Relaxed structures: Ba3V2O8

Biaxial strain was applied to Ba3V2O8 in the (0001) plane. Positive strain is tensile. The atoms and the rest of the lattice relaxed, so that the only stress is the imposed one.

Ba3V2O8 (R-3m), -2% biaxial strain in the (0001) plane, relaxed in HSE06 (VASP):
{"group": "R-3m", "cell": {"a": 5.693, "c": 21.541}, "sites": [["Ba", "3a", 0, 0, 0], ["Ba", "6c", 0, 0, 0.2057], ["O", "6c", 0, 0, 0.3281], ["O", "18h", 0.0094, 0.5047, 0.2327], ["V", "6c", 0, 0, 0.4065]]}

Ba3V2O8 (R-3m), -2% biaxial strain in the (0001) plane, relaxed in PBEsol (VASP):
{"group": "R-3m", "cell": {"a": 5.623, "c": 21.461}, "sites": [["Ba", "3a", 0, 0, 0], ["Ba", "6c", 0, 0, 0.2055], ["O", "6c", 0, 0, 0.327], ["O", "18h", 0.0042, 0.5021, 0.2321], ["V", "6c", 0, 0, 0.4065]]}

Ba3V2O8 (R-3m), -2% biaxial strain in the (0001) plane, relaxed in r2SCAN (VASP):
{"group": "R-3m", "cell": {"a": 5.677, "c": 21.644}, "sites": [["Ba", "3a", 0, 0, 0], ["Ba", "6c", 0, 0, 0.2056], ["O", "6c", 0, 0, 0.3277], ["O", "18h", 0.0068, 0.5034, 0.2323], ["V", "6c", 0, 0, 0.4066]]}

Ba3V2O8 (R-3m), -1% biaxial strain in the (0001) plane, relaxed in HSE06 (VASP):
{"group": "R-3m", "cell": {"a": 5.751, "c": 21.391}, "sites": [["Ba", "3a", 0, 0, 0], ["Ba", "6c", 0, 0, 0.2054], ["O", "6c", 0, 0, 0.3279], ["O", "18h", 0.0113, 0.5056, 0.2327], ["V", "6c", 0, 0, 0.4068]]}

Ba3V2O8 (R-3m), -1% biaxial strain in the (0001) plane, relaxed in PBEsol (VASP):
{"group": "R-3m", "cell": {"a": 5.68, "c": 21.305}, "sites": [["Ba", "3a", 0, 0, 0], ["Ba", "6c", 0, 0, 0.2052], ["O", "6c", 0, 0, 0.3269], ["O", "18h", 0.006, 0.503, 0.2321], ["V", "6c", 0, 0, 0.4069]]}

Ba3V2O8 (R-3m), +1% biaxial strain in the (0001) plane, relaxed in HSE06 (VASP):
{"group": "R-3m", "cell": {"a": 5.867, "c": 21.101}, "sites": [["Ba", "3a", 0, 0, 0], ["Ba", "6c", 0, 0, 0.2047], ["O", "6c", 0, 0, 0.3273], ["O", "18h", 0.0152, 0.5076, 0.2328], ["V", "6c", 0, 0, 0.4072]]}

Ba3V2O8 (R-3m), +1% biaxial strain in the (0001) plane, relaxed in PBEsol (VASP):
{"group": "R-3m", "cell": {"a": 5.795, "c": 21.012}, "sites": [["Ba", "3a", 0, 0, 0], ["Ba", "6c", 0, 0, 0.2045], ["O", "6c", 0, 0, 0.3265], ["O", "18h", 0.0097, 0.5049, 0.2321], ["V", "6c", 0, 0, 0.4074]]}

Ba3V2O8 (R-3m), +1% biaxial strain in the (0001) plane, relaxed in r2SCAN (VASP):
{"group": "R-3m", "cell": {"a": 5.851, "c": 21.198}, "sites": [["Ba", "3a", 0, 0, 0], ["Ba", "6c", 0, 0, 0.2046], ["O", "6c", 0, 0, 0.3272], ["O", "18h", 0.0125, 0.5063, 0.2323], ["V", "6c", 0, 0, 0.4074]]}

Ba3V2O8 (R-3m), +2% biaxial strain in the (0001) plane, relaxed in HSE06 (VASP):
{"group": "R-3m", "cell": {"a": 5.925, "c": 20.967}, "sites": [["Ba", "3a", 0, 0, 0], ["Ba", "6c", 0, 0, 0.2042], ["O", "6c", 0, 0, 0.327], ["O", "18h", 0.0172, 0.5086, 0.2329], ["V", "6c", 0, 0, 0.4073]]}

Ba3V2O8 (R-3m), +2% biaxial strain in the (0001) plane, relaxed in PBEsol (VASP):
{"group": "R-3m", "cell": {"a": 5.852, "c": 20.873}, "sites": [["Ba", "3a", 0, 0, 0], ["Ba", "6c", 0, 0, 0.204], ["O", "6c", 0, 0, 0.3263], ["O", "18h", 0.0117, 0.5058, 0.2321], ["V", "6c", 0, 0, 0.4076]]}

Ba3V2O8 (R-3m), +2% biaxial strain in the (0001) plane, relaxed in r2SCAN (VASP):
{"group": "R-3m", "cell": {"a": 5.909, "c": 21.062}, "sites": [["Ba", "3a", 0, 0, 0], ["Ba", "6c", 0, 0, 0.2042], ["O", "6c", 0, 0, 0.3269], ["O", "18h", 0.0145, 0.5072, 0.2324], ["V", "6c", 0, 0, 0.4076]]}

Ba3V2O8 (R-3m), +2% biaxial strain in the (0001) plane, other dimensions held, relaxed in HSE06 (VASP):
{"group": "R-3m", "cell": {"a": 5.925, "c": 21.243}, "sites": [["Ba", "3a", 0, 0, 0], ["Ba", "6c", 0, 0, 0.205], ["O", "6c", 0, 0, 0.3277], ["O", "18h", 0.0174, 0.5087, 0.2332], ["V", "6c", 0, 0, 0.407]]}

Ba3V2O8 (R-3m), +2% biaxial strain in the (0001) plane, other dimensions held, relaxed in PBEsol (VASP):
{"group": "R-3m", "cell": {"a": 5.852, "c": 21.156}, "sites": [["Ba", "3a", 0, 0, 0], ["Ba", "6c", 0, 0, 0.2047], ["O", "6c", 0, 0, 0.3269], ["O", "18h", 0.0119, 0.5059, 0.2324], ["V", "6c", 0, 0, 0.4073]]}

Ba3V2O8 (R-3m), +2% biaxial strain in the (0001) plane, other dimensions held, relaxed in r2SCAN (VASP):
{"group": "R-3m", "cell": {"a": 5.909, "c": 21.34}, "sites": [["Ba", "3a", 0, 0, 0], ["Ba", "6c", 0, 0, 0.2049], ["O", "6c", 0, 0, 0.3275], ["O", "18h", 0.0146, 0.5073, 0.2326], ["V", "6c", 0, 0, 0.4073]]}
